Sn2Ge5C (Cmm2)

This crystal was modelled from Sn2Si5C (Cmm2; itself made from Si by substitution) by replacing Si by Ge.

Our DFT code relaxed the cell in r2SCAN, with our DFT code's soft PAW datasets, plane waves to 500 eV, Gaussian smearing of 0.1 eV. A copy was also relaxed with PBEsol (our DFT code).

Computing times, on virtual CPUs of a shared AMD EPYC server
Method | k-points | One run
r2SCAN (our DFT code) | 7×7×7 | 2 min on 1 CPU
PBEsol (our DFT code) | 7×7×7 | 76 s on 1 CPU
MS2 (VASP) | 7×7×7 | not given
OFR2 (VASP) | 7×7×7 | not given
HSE06 (VASP) | 6×6×6 | not given
One run is the wall time to compute the 8-atom cell from scratch, at fixed geometry with those k-points, plus any analysis of its bands, orbitals and charges, which differs between methods. HSE06 (VASP) takes its exact exchange from every second k-point along each axis.

The formation energy's elemental references include diamond-cubic C. The hardness isn't simulated, but is estimated as 0.151 times the shear modulus, by Teter's empirical rule. In tests on known covalent crystals, that was typically within 20% of the measured hardness, and at times 50% off. It leaves out the hardening of real samples by alloying, dopants and other defects.

Formation energy (eV/atom): r2SCAN gives 0.364, PBEsol gives 0.355
Volume per atom (Å³): r2SCAN gives 22.39, PBEsol gives 22.26
Bulk modulus (GPa): PBEsol gives 71
Vickers hardness estimate (GPa): PBEsol gives 5.5

It has no band gap in r2SCAN, and the states at the Fermi level are mainly Ge p and Sn p. It has none in HSE06 either. The tight-binding model GFN1-xTB disagrees on the Vickers hardness estimate, giving 2.4 GPa.

At 0 K, r2SCAN finds no imaginary vibration at the zone centre. In r2SCAN it is unstable against its elements.

The crystal is orthorhombic (Cmm2). Its primitive cell in extended XYZ format, in Å:
8
Lattice="3.9997 -3.9515 0 3.9997 3.9515 0 0 0 5.6676" pbc="T T T"
C 4 0 2.936
Ge 0 0 2.943
Ge 4 1.77 4.126
Ge 2 -1.976 5.545
Ge 4 -1.77 4.126
Ge 2 1.976 5.545
Sn 2.172 0 1.558
Sn 5.827 0 1.558